YZrCo6B4 (P6/mmm)

This crystal was built from YCo3B2 (P6/mmm) by replacing 50% of the Y by Zr in an ordered pattern.

VASP relaxed the cell in PBE, with PBE PAW potentials (B, Co, Y_sv, Zr_sv), a 520 eV cutoff, Gaussian smearing of 0.1 eV. That geometry also served for LAK (VASP). A copy was also relaxed with the machine-learned potential MACE-MPA-0.

Computing times, on virtual CPUs of a shared server
Method | k-points | One run
PBE (VASP) | 7×7×5 | 2.2 min on 1 CPU
LAK (VASP) | 7×7×5 | 6.5 min on 2 CPUs
MACE-MPA-0 | n/a | under 1 s on 1 CPU
One run is the wall time to compute the 12-atom cell from scratch, at fixed geometry with those k-points, plus any analysis of its bands, orbitals and charges, which differs between methods.

The density of states is a broadened average over interpolated bands, and can be 20% or more from the value at the Fermi level itself. The properties listed below are for a state with no moment on Co.

The crystal is hexagonal (P6/mmm). Its primitive cell in extended XYZ format, in Å:
12
Lattice="4.9201 0 0 -2.46 4.2609 0 0 0 6.0699" pbc="T T T"
B 0 2.841 0
B 0 2.841 3.035
B 2.46 1.42 0
B 2.46 1.42 3.035
Co 2.46 0 1.49
Co 2.46 0 4.58
Co 1.23 2.13 1.49
Co 1.23 2.13 4.58
Co -1.23 2.13 1.49
Co -1.23 2.13 4.58
Zr 0 0 0
Y 0 0 3.035

Property | Method and value
Formation energy (eV/atom) | PBE gives −0.526, MACE-MPA-0 gives −0.507
Volume per atom (Å³) | PBE gives 10.60, MACE-MPA-0 gives 10.53
Bulk modulus (GPa) | MACE-MPA-0 gives 223
Density of states within 0.4 eV of E_F (states/eV per atom) | PBE gives 0.55, LAK gives 0.44

It has no band gap in PBE, and the states at the Fermi level are mainly Co d.

At 0 K, MACE-MPA-0 finds no imaginary vibration in a supercell of 48 atoms. Its PBE energy of mixing from YCo3B2 and ZrCo3B2 in the P6/mmm structure is +7 meV/atom.